Relaxed structures: CoNi

In CoNi, a fraction x of the Ni atoms was replaced by Fe. Every composition used one cell of 8 atoms with 4 of these sites, and the atoms and the lattice relaxed.

CoNi (P-6m2), spin-polarized, relaxed in r2SCAN (VASP):
{"group": "P-6m2", "cell": {"a": 2.464, "c": 4.027}, "sites": [["Co", "1f", "2/3", "1/3", 0.5], ["Ni", "1a", 0, 0, 0]]}

Co2FeNi (Pmm2), spin-polarized, relaxed in BEEF-vdW (VASP):
{"group": "Pmm2", "cell": {"a": 2.514, "b": 4.1, "c": 4.344}, "sites": [["Co", "1b", 0, 0.5, 0.8371], ["Co", "1d", 0.5, 0.5, 0.3387], ["Fe", "1c", 0.5, 0, 0.9958], ["Ni", "1a", 0, 0, 0.495]]}

Co2FeNi (Pmm2), spin-polarized, relaxed in r2SCAN (VASP) (doubtful: this method may have relaxed the cell to another structure than the given one):
{"group": "Pmm2", "cell": {"a": 2.689, "b": 4.061, "c": 4.067}, "sites": [["Co", "1b", 0, 0.5, 0.8825], ["Co", "1d", 0.5, 0.5, 0.373], ["Fe", "1c", 0.5, 0, 0.952], ["Ni", "1a", 0, 0, 0.4592]]}
